Relaxed structures: Ba2PdCuN

In Ba2PdCuN, one N atom in 6 was replaced by C, Cl or As. All runs used one cell of 30 atoms, in which the atoms and the lattice relaxed.

Ba2PdCuN (P4/mmm), relaxed in r2SCAN:
{"group": "P4/mmm", "cell": {"a": 5.658, "c": 3.68}, "sites": [["Ba", "2e", 0, 0.5, 0.5], ["Cu", "1c", 0.5, 0.5, 0], ["N", "1d", 0.5, 0.5, 0.5], ["Pd", "1a", 0, 0, 0]]}

Ba2PdCuN (P4/mmm), relaxed in PBEsol:
{"group": "P4/mmm", "cell": {"a": 5.573, "c": 3.638}, "sites": [["Ba", "2e", 0, 0.5, 0.5], ["Cu", "1c", 0.5, 0.5, 0], ["N", "1d", 0.5, 0.5, 0.5], ["Pd", "1a", 0, 0, 0]]}

Ba2PdCuN (P4/mmm), relaxed in r2SCAN+SOC:
{"group": "P4/mmm", "cell": {"a": 5.657, "c": 3.68}, "sites": [["Ba", "2e", 0, 0.5, 0.5], ["Cu", "1c", 0.5, 0.5, 0], ["N", "1d", 0.5, 0.5, 0.5], ["Pd", "1a", 0, 0, 0]]}

Ba2PdCuN (P4/mmm), relaxed in HSE06:
{"group": "P4/mmm", "cell": {"a": 5.645, "c": 3.746}, "sites": [["Ba", "2e", 0, 0.5, 0.5], ["Cu", "1c", 0.5, 0.5, 0], ["N", "1d", 0.5, 0.5, 0.5], ["Pd", "1a", 0, 0, 0]]}

C substituting for N in Ba2PdCuN (P4/mmm), 1 in 6, relaxed in r2SCAN:
{"group": "I4/mmm", "cell": {"a": 8.038, "c": 22.034}, "sites": [["Ba", "8h", 0.2455, 0.2455, 0], ["Ba", "16m", 0.2493, 0.2493, 0.3332], ["C", "2b", 0, 0, 0.5], ["Cu", "4e", 0, 0, 0.0837], ["Cu", "4e", 0, 0, 0.2497], ["Cu", "4e", 0, 0, 0.4166], ["N", "2a", 0, 0, 0], ["N", "4e", 0, 0, 0.1665], ["N", "4e", 0, 0, 0.3329], ["Pd", "4d", 0, 0.5, 0.25], ["Pd", "8g", 0, 0.5, 0.084]]}

C substituting for N in Ba2PdCuN (P4/mmm), 1 in 6, relaxed in PBEsol:
{"group": "I4/mmm", "cell": {"a": 7.912, "c": 21.819}, "sites": [["Ba", "8h", 0.2458, 0.2458, 0], ["Ba", "16m", 0.2494, 0.2494, 0.3331], ["C", "2b", 0, 0, 0.5], ["Cu", "4e", 0, 0, 0.0837], ["Cu", "4e", 0, 0, 0.2497], ["Cu", "4e", 0, 0, 0.4164], ["N", "2a", 0, 0, 0], ["N", "4e", 0, 0, 0.1665], ["N", "4e", 0, 0, 0.3329], ["Pd", "4d", 0, 0.5, 0.25], ["Pd", "8g", 0, 0.5, 0.0838]]}

C substituting for N in Ba2PdCuN (P4/mmm), 1 in 6, relaxed in r2SCAN+SOC:
{"group": "I4/mmm", "cell": {"a": 8.036, "c": 22.034}, "sites": [["Ba", "8h", 0.2455, 0.2455, 0], ["Ba", "16m", 0.2493, 0.2493, 0.3332], ["C", "2b", 0, 0, 0.5], ["Cu", "4e", 0, 0, 0.0837], ["Cu", "4e", 0, 0, 0.2497], ["Cu", "4e", 0, 0, 0.4166], ["N", "2a", 0, 0, 0], ["N", "4e", 0, 0, 0.1665], ["N", "4e", 0, 0, 0.333], ["Pd", "4d", 0, 0.5, 0.25], ["Pd", "8g", 0, 0.5, 0.0841]]}

C substituting for N in Ba2PdCuN (P4/mmm), 1 in 6, relaxed in HSE06:
{"group": "I4/mmm", "cell": {"a": 8.021, "c": 22.393}, "sites": [["Ba", "8h", 0.2448, 0.2448, 0], ["Ba", "16m", 0.249, 0.249, 0.3332], ["C", "2b", 0, 0, 0.5], ["Cu", "4e", 0, 0, 0.0837], ["Cu", "4e", 0, 0, 0.2494], ["Cu", "4e", 0, 0, 0.4164], ["N", "2a", 0, 0, 0], ["N", "4e", 0, 0, 0.1662], ["N", "4e", 0, 0, 0.3325], ["Pd", "4d", 0, 0.5, 0.25], ["Pd", "8g", 0, 0.5, 0.0834]]}

Cl substituting for N in Ba2PdCuN (P4/mmm), 1 in 6, relaxed in r2SCAN:
{"group": "I4/mmm", "cell": {"a": 8.07, "c": 22.896}, "sites": [["Ba", "8h", 0.2343, 0.2343, 0], ["Ba", "16m", 0.2483, 0.2483, 0.1681], ["Cl", "2b", 0, 0, 0.5], ["Cu", "4e", 0, 0, 0.0832], ["Cu", "4e", 0, 0, 0.2441], ["Cu", "4e", 0, 0, 0.4018], ["N", "2a", 0, 0, 0], ["N", "4e", 0, 0, 0.163], ["N", "4e", 0, 0, 0.3237], ["Pd", "4d", 0, 0.5, 0.25], ["Pd", "8g", 0, 0.5, 0.0786]]}

Cl substituting for N in Ba2PdCuN (P4/mmm), 1 in 6, relaxed in PBEsol:
{"group": "I4/mmm", "cell": {"a": 7.947, "c": 22.592}, "sites": [["Ba", "8h", 0.2356, 0.2356, 0], ["Ba", "16m", 0.2485, 0.2485, 0.1678], ["Cl", "2b", 0, 0, 0.5], ["Cu", "4e", 0, 0, 0.0829], ["Cu", "4e", 0, 0, 0.2443], ["Cu", "4e", 0, 0, 0.403], ["N", "2a", 0, 0, 0], ["N", "4e", 0, 0, 0.1632], ["N", "4e", 0, 0, 0.3242], ["Pd", "4d", 0, 0.5, 0.25], ["Pd", "8g", 0, 0.5, 0.0776]]}

Cl substituting for N in Ba2PdCuN (P4/mmm), 1 in 6, relaxed in r2SCAN+SOC:
{"group": "I4/mmm", "cell": {"a": 8.069, "c": 22.891}, "sites": [["Ba", "8h", 0.2343, 0.2343, 0], ["Ba", "16m", 0.2483, 0.2483, 0.1681], ["Cl", "2b", 0, 0, 0.5], ["Cu", "4e", 0, 0, 0.0832], ["Cu", "4e", 0, 0, 0.2441], ["Cu", "4e", 0, 0, 0.4018], ["N", "2a", 0, 0, 0], ["N", "4e", 0, 0, 0.1631], ["N", "4e", 0, 0, 0.3238], ["Pd", "4d", 0, 0.5, 0.25], ["Pd", "8g", 0, 0.5, 0.0785]]}

Cl substituting for N in Ba2PdCuN (P4/mmm), 1 in 6, relaxed in HSE06:
{"group": "I4/mmm", "cell": {"a": 8.067, "c": 23.197}, "sites": [["Ba", "8h", 0.2326, 0.2326, 0], ["Ba", "16m", 0.2482, 0.2482, 0.1684], ["Cl", "2b", 0, 0, 0.5], ["Cu", "4e", 0, 0, 0.0837], ["Cu", "4e", 0, 0, 0.2445], ["Cu", "4e", 0, 0, 0.4021], ["N", "2a", 0, 0, 0], ["N", "4e", 0, 0, 0.1633], ["N", "4e", 0, 0, 0.3243], ["Pd", "4d", 0, 0.5, 0.25], ["Pd", "8g", 0, 0.5, 0.0783]]}

As substituting for N in Ba2PdCuN (P4/mmm), 1 in 6, relaxed in r2SCAN:
{"group": "I4/mmm", "cell": {"a": 8.148, "c": 22.713}, "sites": [["As", "2b", 0, 0, 0.5], ["Ba", "8h", 0.2333, 0.2333, 0], ["Ba", "16m", 0.2498, 0.2498, 0.3322], ["Cu", "4e", 0, 0, 0.0827], ["Cu", "4e", 0, 0, 0.2429], ["Cu", "4e", 0, 0, 0.4019], ["N", "2a", 0, 0, 0], ["N", "4e", 0, 0, 0.1621], ["N", "4e", 0, 0, 0.3223], ["Pd", "4d", 0, 0.5, 0.25], ["Pd", "8g", 0, 0.5, 0.0882]]}

As substituting for N in Ba2PdCuN (P4/mmm), 1 in 6, relaxed in PBEsol:
{"group": "I4/mmm", "cell": {"a": 8.021, "c": 22.469}, "sites": [["As", "2b", 0, 0, 0.5], ["Ba", "8h", 0.2335, 0.2335, 0], ["Ba", "16m", 0.2497, 0.2497, 0.3322], ["Cu", "4e", 0, 0, 0.0825], ["Cu", "4e", 0, 0, 0.2428], ["Cu", "4e", 0, 0, 0.402], ["N", "2a", 0, 0, 0], ["N", "4e", 0, 0, 0.1621], ["N", "4e", 0, 0, 0.3223], ["Pd", "4d", 0, 0.5, 0.25], ["Pd", "8g", 0, 0.5, 0.088]]}

As substituting for N in Ba2PdCuN (P4/mmm), 1 in 6, relaxed in r2SCAN+SOC:
{"group": "I4/mmm", "cell": {"a": 8.146, "c": 22.711}, "sites": [["As", "2b", 0, 0, 0.5], ["Ba", "8h", 0.2333, 0.2333, 0], ["Ba", "16m", 0.2498, 0.2498, 0.3322], ["Cu", "4e", 0, 0, 0.0827], ["Cu", "4e", 0, 0, 0.2429], ["Cu", "4e", 0, 0, 0.4019], ["N", "2a", 0, 0, 0], ["N", "4e", 0, 0, 0.1621], ["N", "4e", 0, 0, 0.3223], ["Pd", "4d", 0, 0.5, 0.25], ["Pd", "8g", 0, 0.5, 0.0883]]}

As substituting for N in Ba2PdCuN (P4/mmm), 1 in 6, relaxed in HSE06:
{"group": "I4/mmm", "cell": {"a": 8.142, "c": 23.111}, "sites": [["As", "2b", 0, 0, 0.5], ["Ba", "8h", 0.2321, 0.2321, 0], ["Ba", "16m", 0.2499, 0.2499, 0.3321], ["Cu", "4e", 0, 0, 0.083], ["Cu", "4e", 0, 0, 0.2431], ["Cu", "4e", 0, 0, 0.4019], ["N", "2a", 0, 0, 0], ["N", "4e", 0, 0, 0.1622], ["N", "4e", 0, 0, 0.3224], ["Pd", "4d", 0, 0.5, 0.25], ["Pd", "8g", 0, 0.5, 0.0868]]}
